Relaxed structures: TaNbCo4

In TaNbCo4, the spins of the Co atoms were started parallel, alternating in sign from one plane of Co to the next, or absent. The atoms, the lattice and the sizes of the moments relaxed in each state.

TaNbCo4 (F-43m), spins ferromagnetic, relaxed in PBEsol (VASP):
{"group": "F-43m", "cell": {"a": 6.636}, "sites": [["Co", "16e", 0.1248, 0.1248, 0.6248], ["Nb", "4a", 0, 0, 0], ["Ta", "4c", 0.25, 0.25, 0.25]]}

TaNbCo4 (F-43m), spins alternating (001) planes, relaxed in PBEsol (VASP):
{"group": "F-43m", "cell": {"a": 6.636}, "sites": [["Co", "16e", 0.1248, 0.1248, 0.3752], ["Nb", "4a", 0, 0, 0], ["Ta", "4d", 0.25, 0.25, 0.75]]}

TaNbCo4 (F-43m), no spin, relaxed in PBEsol (VASP):
{"group": "F-43m", "cell": {"a": 6.636}, "sites": [["Co", "16e", 0.1248, 0.1248, 0.6248], ["Nb", "4a", 0, 0, 0], ["Ta", "4c", 0.25, 0.25, 0.25]]}
